Magnetic moments of Cu6V2O7 (P21/c)

The starting structure is that of Li6Bi2O7 (P21/c), with Bi replaced by V, and Li replaced by Cu.

VASP relaxed the atoms and the lattice in PBE+U, with PBE PAW potentials (O, V_pv, Cu), a 520 eV cutoff, Gaussian smearing of 0.05 eV, U = 3.25 eV on V d and 5×4×2 k-points along the computed cell's own vectors. r2SCAN was run once at that geometry, with no U, from the same starting spins. The spins are collinear and spin–orbit coupling is left out, so no moment has an orbital part. An atom's moment is the part within a sphere round it, so the atoms' moments needn't add up to the cell's. In a test, such moments on V to Ni lay typically 0.2 to 0.4 μB from measured ordered moments. In a test, a search of spin orders like the one below ended with antiparallel spins for three in four known antiferromagnets, and with parallel ones for seven in eight ferromagnets.

Computing times, on virtual CPUs of a shared Intel Xeon server
Method | k-points | Work | Runs | Total CPU time
PBE+U (VASP) | 5×4×2 | 1 cell of 30 atoms, relaxed | 6 | 11 h
r2SCAN (VASP) | 5×4×2 | 1 cell of 30 atoms, fixed geometry | 1 | 2.9 h
A total includes any relaxation, mostly from another method's geometry, and further runs for band edges, spin states, other properties or references, whose cells and meshes can differ.

The atoms moved far, or the cell changed much in shape, as it relaxed. So its bonds may not be those of the starting structure. In a metal, r2SCAN tends to overstate moments. The PBE+U formation energy is against the pure elements, each relaxed by the same method but with no U on V. It includes the fitted corrections of Wang et al. (2021) that the Materials Project uses: −0.687 eV for each O and −1.700 eV for each V. In a test on known compounds, such values lay typically 0.05 eV per atom from measured enthalpies, and over 0.18 in one case of ten. It doesn't show whether the crystal is stable against other compounds.

Net spin moment of the 30-atom cell: PBE+U gives 4.00 μB, r2SCAN gives 4.00 μB
Formation energy: PBE+U gives −1.253 eV/atom
Volume: PBE+U gives 12.55 Å³ per atom

In PBE+U the state given has parallel spins, and no gap or one of under 0.1 eV. Its spins started with sizes of 3 μB on V and 1 μB on Cu. The crystal was first relaxed from a start with parallel spins, and two other patterns of signs were then tried at that geometry. The first state is the one given. The nearest other had antiparallel spins that cancel, and lay 6 meV per atom of V above it. So small a difference leaves the true order open. The relaxation kept the symmetry of the atoms and their starting spins. Any distortions of under 0.02 Å were then averaged out.

The crystal is monoclinic, P21/c (No. 14), with a = 7.227 Å, b = 5.299 Å, c = 10.817 Å, β = 114.7°. These and the sites are of the conventional cell, and the computed one has 30 atoms.

Element | Site | Position | Spin moment in PBE+U (μB) | Spin moment in r2SCAN (μB)
O | 2b | 1/2, 0, 0 | 0.00 | 0.00
O | 4e | 0.0661, 0.2917, 0.4874 | −0.03 | −0.03
O | 4e | 0.3530, 0.0062, 0.2269 | −0.02 | −0.03
O | 4e | 0.0576, 0.7918, 0.3009 | −0.07 | −0.08
V | 4e | 0.0619, 0.0349, 0.1495 | 1.12 | 1.13
Cu | 4e | 0.4500, 0.2445, 0.3699 | 0.00 | 0.00
Cu | 4e | 0.5483, 0.2641, 0.1282 | −0.02 | −0.03
Cu | 4e | 0.2186, 0.0139, 0.4616 | −0.03 | −0.05